Relaxed structures: Mn2Fe2Co3

In Mn2Fe2Co3, every Mn atom was replaced by V, Ni or Pd. Each began in the structure of Mn2Fe2Co3, and the atoms and the lattice relaxed within its symmetry.

Mn2Fe2Co3 (R3m), spin-polarized, relaxed in r2SCAN (doubtful):
{"group": "R3m", "cell": {"a": 2.647, "c": 42.992}, "sites": [["Co", "3a", 0, 0, 0.1462], ["Co", "3a", 0, 0, 0.2812], ["Co", "3a", 0, 0, 0.5693], ["Fe", "3a", 0, 0, 0.4333], ["Fe", "3a", 0, 0, 0.8576], ["Mn", "3a", 0, 0, 0.7175], ["Mn", "3a", 0, 0, 0.9949]]}

V2Fe2Co3 (R3m), spin-polarized, unstable to distortion according to a learned potential, relaxed in r2SCAN:
{"group": "R3m", "cell": {"a": 2.552, "c": 44.334}, "sites": [["Co", "3a", 0, 0, 0.1453], ["Co", "3a", 0, 0, 0.2814], ["Co", "3a", 0, 0, 0.57], ["Fe", "3a", 0, 0, 0.4329], ["Fe", "3a", 0, 0, 0.8573], ["V", "3a", 0, 0, 0.7163], ["V", "3a", 0, 0, 0.9968]]}

Ni2Fe2Co3 (R3m), spin-polarized, relaxed in PBEsol:
{"group": "R3m", "cell": {"a": 2.463, "c": 42.323}, "sites": [["Co", "3a", 0, 0, 0.4277], ["Co", "3a", 0, 0, 0.7144], ["Co", "3a", 0, 0, 0.857], ["Fe", "3a", 0, 0, 0.1426], ["Fe", "3a", 0, 0, 0.5718], ["Ni", "3a", 0, 0, 0.0005], ["Ni", "3a", 0, 0, 0.286]]}

Ni2Fe2Co3 (R3m), spin-polarized, relaxed in r2SCAN:
{"group": "R3m", "cell": {"a": 2.499, "c": 42.779}, "sites": [["Co", "3a", 0, 0, 0.4271], ["Co", "3a", 0, 0, 0.714], ["Co", "3a", 0, 0, 0.8573], ["Fe", "3a", 0, 0, 0.1424], ["Fe", "3a", 0, 0, 0.5725], ["Ni", "3a", 0, 0, 0.0004], ["Ni", "3a", 0, 0, 0.2864]]}

Pd2Fe2Co3 (R3m), spin-polarized, relaxed in r2SCAN:
{"group": "R3m", "cell": {"a": 2.655, "c": 43.154}, "sites": [["Co", "3a", 0, 0, 0.4311], ["Co", "3a", 0, 0, 0.72], ["Co", "3a", 0, 0, 0.8538], ["Fe", "3a", 0, 0, 0.1428], ["Fe", "3a", 0, 0, 0.5661], ["Pd", "3a", 0, 0, 0.0042], ["Pd", "3a", 0, 0, 0.2819]]}

V2Fe2Co3 (R3m), held on the lattice of Mn2Fe2Co3, spin-polarized, relaxed in PBEsol:
{"group": "R3m", "cell": {"a": 2.451, "c": 42.196}, "sites": [["Co", "3a", 0, 0, 0.1445], ["Co", "3a", 0, 0, 0.2825], ["Co", "3a", 0, 0, 0.57], ["Fe", "3a", 0, 0, 0.4324], ["Fe", "3a", 0, 0, 0.8574], ["V", "3a", 0, 0, 0.7169], ["V", "3a", 0, 0, 0.9963]]}

V2Fe2Co3 (R3m), held on the lattice of Mn2Fe2Co3, spin-polarized, relaxed in r2SCAN (doubtful):
{"group": "R3m", "cell": {"a": 2.634, "c": 42.26}, "sites": [["Co", "3a", 0, 0, 0.1452], ["Co", "3a", 0, 0, 0.2818], ["Co", "3a", 0, 0, 0.5693], ["Fe", "3a", 0, 0, 0.4329], ["Fe", "3a", 0, 0, 0.8574], ["V", "3a", 0, 0, 0.7164], ["V", "3a", 0, 0, 0.9969]]}
